Computed properties of NbRhCoCu (F-43m)

The starting structure is a calculated one from the Alexandria database (agm001344862).

r2SCAN: meta-GGA DFT (our DFT code), gave the structure
HSE06: hybrid DFT (our DFT code), relaxed for itself
PBEsol: plane-wave DFT (our DFT code), relaxed for itself
MACE-MPA-0: machine-learned potential, relaxed for itself

Computing times, on virtual CPUs of a shared AMD EPYC server
Method | k-points | One run
r2SCAN (our DFT code) | 12×12×12 | 47 s on 1 CPU
r2SCAN (GPAW) | 12×12×12 | not given
PBEsol (our DFT code) | 12×12×12 | 25 s on 1 CPU
r2SCAN-L (VASP) | 12×12×12 | not given
SCAN (VASP) | 12×12×12 | not given
HSE06 (our DFT code) | 10×10×10 | 50 s on 6 CPUs
RPA@PBEsol (VASP) | n/a | not given
MACE-MPA-0 | n/a | under 1 s on 1 CPU
PBEsol+DMFT (w2dynamics) | 18×18×18 | not given
One run is the wall time to compute the 4-atom cell from scratch, at fixed geometry with those k-points, plus any analysis of its bands, orbitals and charges, which differs between methods. The RPA's time for a cell covers about twenty starts of its program, on the primitive cell and several k-meshes, which count as one run. DMFT's k-points and times are for primitive cells, which can have fewer atoms, and one run covers its bands and all the iterations of its loop.

The properties listed below are for a state with no moment on Co. The Fermi velocity is from interpolated bands, which at times puts it 10 to 20% too low. HSE06 tends to make a metal's bands too wide and its moments too large, so a GGA is often nearer to measurement. The density of states is a broadened average over interpolated bands, and can be 20% or more from the value at the Fermi level itself.

The crystal is cubic (F-43m). Its primitive cell in JSON:
{"lattice_angstrom": [[0.0, 2.9841, 2.9841], [2.9841, 0.0, 2.9841], [2.9841, 2.9841, 0.0]], "species": ["Co", "Cu", "Nb", "Rh"], "fractional": [[0.75, 0.75, 0.75], [0.5, 0.5, 0.5], [0.0, 0.0, 0.0], [0.25, 0.25, 0.25]]}

At 0 K, PBEsol finds no imaginary vibration at the zone centre, though MACE-MPA-0 finds almost no stiffness against one strain. The RPA's numerical error is about 5 meV per atom in a crystal with a clear gap and 15 in one without (40 in a magnetic metal), or at times three times that, so it doesn't resolve smaller differences. Its formation energies count from magnetic elements whose own energies can be 0.1 to 0.2 eV per atom off. In RPA@PBEsol (VASP), at the r2SCAN geometry and so with some strain energy, this crystal's formation energy from the elements is −0.172 eV/atom.

Property | r2SCAN | HSE06 | PBEsol | MACE-MPA-0
Formation energy (eV/atom) | −0.150 | −0.107 | −0.188 | −0.164
Volume per atom (Å³) | 13.29 | 13.20 | 13.10 | 13.77
Bulk modulus (GPa) | 230 | n/a | 235 | n/a
Density of states at E_F (states/eV per atom) | 0.31 | 0.18 | 0.33 | n/a
Shear modulus (GPa) | 49 | n/a | 38 | n/a
Highest phonon at Γ (cm⁻¹) | n/a | 232 | 229 | 209
Mean Fermi velocity (10⁵ m/s) | 3.9 | 4.6 | 4.0 | n/a

It has no band gap in r2SCAN. It has none in HSE06 either. Dynamical mean-field theory (PBEsol+DMFT in w2dynamics; U = 7.3 eV and J = 0.88 eV on Co d; U = 3 eV and J = 0.48 eV on Nb d; U = 4.5 eV and J = 0.67 eV on Rh d) describes the paramagnet at 600 K. Such results depend on U and J. The paramagnet is a Fermi liquid. It has a mass enhancement of 1.3 and no large unscreened d moment.